Relaxed structures: CdSnSb2

In CdSnSb2, one Sn atom in 7 was replaced by Sc or In. All runs used one cell of 28 atoms, in which the atoms and the lattice relaxed.

Sc substituting for Sn in CdSnSb2 (R3m), 1 in 7, relaxed in PBE (VASP):
{"group": "R3", "cell": {"a": 12.398, "c": 22.814}, "sites": [["Cd", "3a", 0, 0, 0.1521], ["Cd", "9b", 0.0447, 0.2337, 0.818], ["Cd", "9b", 0.1393, 0.7142, 0.1563], ["Sb", "3a", 0, 0, 0.282], ["Sb", "3a", 0, 0, 0.7834], ["Sb", "9b", 0.0456, 0.238, 0.9476], ["Sb", "9b", 0.0462, 0.2353, 0.459], ["Sb", "9b", 0.1387, 0.7164, 0.2842], ["Sb", "9b", 0.144, 0.7163, 0.7903], ["Sc", "3a", 0, 0, 0.6615], ["Sn", "9b", 0.0463, 0.2357, 0.335], ["Sn", "9b", 0.1422, 0.7115, 0.6666]]}

In substituting for Sn in CdSnSb2 (R3m), 1 in 7, relaxed in PBE (VASP):
{"group": "R3", "cell": {"a": 12.384, "c": 22.894}, "sites": [["Cd", "3a", 0, 0, 0.562], ["Cd", "9b", 0.0483, 0.8078, 0.2264], ["Cd", "9b", 0.1423, 0.4295, 0.5616], ["In", "3a", 0, 0, 0.0453], ["Sb", "3a", 0, 0, 0.4325], ["Sb", "3a", 0, 0, 0.9225], ["Sb", "9b", 0.0479, 0.8102, 0.0985], ["Sb", "9b", 0.0488, 0.8102, 0.5915], ["Sb", "9b", 0.141, 0.4275, 0.4326], ["Sb", "9b", 0.1444, 0.4302, 0.9233], ["Sn", "9b", 0.0466, 0.8079, 0.7149], ["Sn", "9b", 0.1444, 0.4284, 0.047]]}
